Relaxed structures: InGaN2

Biaxial strain was applied to InGaN2 in the (0001) plane. Positive strain is tensile. Indices refer to the conventional cell of the ordered crystal (P3m1). The atoms and the rest of the lattice relaxed, so that the only stress is the imposed one.

InGaN2 (P3m1), -1% biaxial strain in the (0001) plane, relaxed in PBEsol (Quantum ESPRESSO):
{"group": "P3m1", "cell": {"a": 3.317, "c": 5.526}, "sites": [["Ga", "1a", 0, 0, 0.0029], ["In", "1b", "1/3", "2/3", 0.5027], ["N", "1a", 0, 0, 0.3506], ["N", "1b", "1/3", "2/3", 0.8938]]}

InGaN2 (P3m1), -1% biaxial strain in the (0001) plane, relaxed in LDA (SIESTA):
{"group": "P3m1", "cell": {"a": 3.306, "c": 5.509}, "sites": [["Ga", "1a", 0, 0, 0.0026], ["In", "1b", "1/3", "2/3", 0.5032], ["N", "1a", 0, 0, 0.3496], ["N", "1b", "1/3", "2/3", 0.8946]]}

InGaN2 (P3m1), -2% biaxial strain in the (0001) plane, relaxed in PBEsol (Quantum ESPRESSO):
{"group": "P3m1", "cell": {"a": 3.284, "c": 5.559}, "sites": [["Ga", "1a", 0, 0, 0.0038], ["In", "1b", "1/3", "2/3", 0.5048], ["N", "1a", 0, 0, 0.3488], ["N", "1b", "1/3", "2/3", 0.8926]]}

InGaN2 (P3m1), -2% biaxial strain in the (0001) plane, relaxed in PBE (VASP):
{"group": "P3m1", "cell": {"a": 3.33, "c": 5.624}, "sites": [["Ga", "1a", 0, 0, 0.0041], ["In", "1b", "1/3", "2/3", 0.5039], ["N", "1a", 0, 0, 0.3488], ["N", "1b", "1/3", "2/3", 0.8932]]}

InGaN2 (P3m1), -2% biaxial strain in the (0001) plane, relaxed in LDA (SIESTA):
{"group": "P3m1", "cell": {"a": 3.273, "c": 5.541}, "sites": [["Ga", "1a", 0, 0, 0.0035], ["In", "1b", "1/3", "2/3", 0.5052], ["N", "1a", 0, 0, 0.3478], ["N", "1b", "1/3", "2/3", 0.8935]]}

InGaN2 (P3m1), -3% biaxial strain in the (0001) plane, relaxed in PBEsol (Quantum ESPRESSO):
{"group": "P3m1", "cell": {"a": 3.25, "c": 5.592}, "sites": [["Ga", "1a", 0, 0, 0.0048], ["In", "1b", "1/3", "2/3", 0.5068], ["N", "1a", 0, 0, 0.3469], ["N", "1b", "1/3", "2/3", 0.8914]]}

InGaN2 (P3m1), -3% biaxial strain in the (0001) plane, relaxed in PBE (VASP):
{"group": "P3m1", "cell": {"a": 3.296, "c": 5.655}, "sites": [["Ga", "1a", 0, 0, 0.0049], ["In", "1b", "1/3", "2/3", 0.5058], ["N", "1a", 0, 0, 0.3471], ["N", "1b", "1/3", "2/3", 0.8922]]}

InGaN2 (P3m1), -3% biaxial strain in the (0001) plane, relaxed in LDA (SIESTA):
{"group": "P3m1", "cell": {"a": 3.239, "c": 5.573}, "sites": [["Ga", "1a", 0, 0, 0.0045], ["In", "1b", "1/3", "2/3", 0.5073], ["N", "1a", 0, 0, 0.3459], ["N", "1b", "1/3", "2/3", 0.8922]]}

InGaN2 (P3m1), -3% biaxial strain in the (0001) plane, other dimensions held, relaxed in PBEsol (Quantum ESPRESSO):
{"group": "P3m1", "cell": {"a": 3.25, "c": 5.493}, "sites": [["Ga", "1a", 0, 0, 0.0032], ["In", "1b", "1/3", "2/3", 0.5056], ["N", "1a", 0, 0, 0.3483], ["N", "1b", "1/3", "2/3", 0.8929]]}

InGaN2 (P3m1), -3% biaxial strain in the (0001) plane, other dimensions held, relaxed in PBE (VASP):
{"group": "P3m1", "cell": {"a": 3.296, "c": 5.562}, "sites": [["Ga", "1a", 0, 0, 0.0036], ["In", "1b", "1/3", "2/3", 0.5048], ["N", "1a", 0, 0, 0.3483], ["N", "1b", "1/3", "2/3", 0.8934]]}

InGaN2 (P3m1), -3% biaxial strain in the (0001) plane, other dimensions held, relaxed in LDA (SIESTA):
{"group": "P3m1", "cell": {"a": 3.239, "c": 5.476}, "sites": [["Ga", "1a", 0, 0, 0.0029], ["In", "1b", "1/3", "2/3", 0.506], ["N", "1a", 0, 0, 0.3473], ["N", "1b", "1/3", "2/3", 0.8937]]}
